Monoclinic SrPb5S6 from first principles

This crystal was derived from SrSn5Te6 (C2/m) by replacing Sn by Pb, then replacing Te by S.

HSE06: hybrid DFT, gave the structure
r2SCAN: meta-GGA DFT, relaxed for itself
r2SCAN+SOC: meta-GGA DFT, relaxed for itself

Computing times, on virtual CPUs of a shared AMD EPYC server
Method | k-points | One run
HSE06 | 2×2×2 | 49 s on 1 CPU
r2SCAN | 4×4×4 | 79 s on 1 CPU
r2SCAN+SOC | 4×4×4 | 1.8 min on 2 CPUs
r2SCAN0 | 2×2×2 | 88 s on 1 CPU
One run is the wall time to compute the 12-atom cell from scratch, at fixed geometry with those k-points, plus any analysis of its bands, orbitals and charges, which differs between methods. Semilocal runs correct the energies, forces and stresses of HSE06 and r2SCAN0 for a coarse k-mesh, and a single run's time leaves them out.

The formation energy's elemental references include the S8 molecule. The HSE06 k-mesh is coarse, which can put its gap about 0.05 eV off.

The crystal is monoclinic (C2/m). Its primitive cell in POSCAR format:
SrPb5S6
1.0
-1.2209 3.4538 -6.3466
-1.2209 3.4538 6.3466
7.3286 0.0005 0
Sr Pb S
1 5 6
Direct
0 0 0
0.5 0.5 0.5
0.6668 0.3332 0
0.3332 0.6668 0
0.8335 0.1665 0.5
0.1665 0.8335 0.5
0.2495 0.2495 0.75
0.7505 0.7505 0.25
0.9171 0.5841 0.7509
0.0829 0.4159 0.2491
0.4159 0.0829 0.2491
0.5841 0.9171 0.7509

Property | HSE06 | r2SCAN | r2SCAN+SOC
Band gap (eV) | 1.54 | 1.32 | 0.83
Formation energy (eV/atom) | −0.864 | −0.990 | −0.883
Volume per atom (Å³) | 26.77 | 26.87 | 26.76
Harmonic-mean electron mass (m_e) | n/a | n/a | 0.200
Harmonic-mean hole mass (m_e) | n/a | 0.33 | 0.28

In HSE06 the gap is direct. r2SCAN0 typically makes a semiconductor's gap 0.7 eV too wide. The hybrid r2SCAN0 in a DFT program disagrees on the band gap, giving 2.35 eV.

The measured band gap is 1.1 eV (Ishida et al., 1990; on samples of about this composition whose sites are disordered), while HSE06 gives 1.54 eV.

At 0 K, HSE06 finds no imaginary vibration at the zone centre.